Ti6Bi2N (P-3m1)

The starting structure is a calculated one from the Alexandria database (agm003484858).

Structure relaxed by r2SCAN in our DFT code. Also run on that structure: the hybrid HSE06 (our DFT code). Relaxed separately: PBEsol (our DFT code) and the machine-learned potential PET-OMAD-S.

Computing times, on virtual CPUs of a shared AMD EPYC server
Method | k-points | One run
r2SCAN (our DFT code) | 7×7×7 | 42 s on 1 CPU
r2SCAN (VASP) | 7×7×7 | not given
PBEsol (our DFT code) | 7×7×7 | 34 s on 1 CPU
r2SCAN+rVV10+SOC (our DFT code) | 7×7×7 | 53 s on 2 CPUs
HSE06 (our DFT code) | 7×7×7 | 45 s on 8 CPUs
HISS (our DFT code) | 7×7×7 | 45 s on 8 CPUs
PET-OMAD-S | n/a | under 1 s on 1 CPU
PBEsol+DMFT (w2dynamics) | 8×6×6 | not given
One run is the wall time to compute the 9-atom cell from scratch, at fixed geometry with those k-points, plus any analysis of its bands, orbitals and charges, which differs between methods. DMFT's k-points and times are for primitive cells, which can have fewer atoms, and one run covers its bands and all the iterations of its loop.

HSE06 tends to make a metal's bands too wide and its moments too large, so a GGA is often nearer to measurement. The density of states is a broadened average over interpolated bands, and can be 20% or more from the value at the Fermi level itself.

The crystal is trigonal (P-3m1). Its primitive cell in extended XYZ format, in Å:
9
Lattice="5.9725 0 0 -2.9863 5.1724 0 0 0 4.8789" pbc="T T T"
N 0 0 0
Ti -1.563 4.35 1.273
Ti 4.549 0.822 3.606
Ti 0 1.644 1.273
Ti 2.986 3.528 3.606
Ti 1.563 4.35 1.273
Ti 1.424 0.822 3.606
Bi 0 3.448 3.695
Bi 2.986 1.724 1.184

Property | r2SCAN | HSE06 | PBEsol | PET-OMAD-S
Formation energy (eV/atom) | −0.598 | n/a | −0.620 | −0.637
Volume per atom (Å³) | 16.75 | n/a | 16.33 | 16.25
Bulk modulus (GPa) | n/a | n/a | 123 | 111
Density of states at E_F (states/eV per atom) | 0.96 | 0.59 | 1.12 | n/a
Shear modulus (GPa) | n/a | n/a | 35 | 33
Debye temperature from elasticity (K) | n/a | n/a | 273 | 265
Highest phonon at Γ (cm⁻¹) | n/a | n/a | 594 | 573

It has no band gap in r2SCAN, and the states at the Fermi level are mainly Ti d. It has none in HSE06 or HISS either. Dynamical mean-field theory (PBEsol+DMFT in w2dynamics; U = 4.6 eV and J = 0.57 eV on Ti d; a static U of 6 eV on N p) describes the paramagnet at 600 K. Such results depend on U and J, and some true Mott insulators stay metals. The paramagnet is a Fermi liquid. It has a mass enhancement of 1.4 and no large unscreened d moment.

At 0 K, PBEsol finds no imaginary vibration at the zone centre.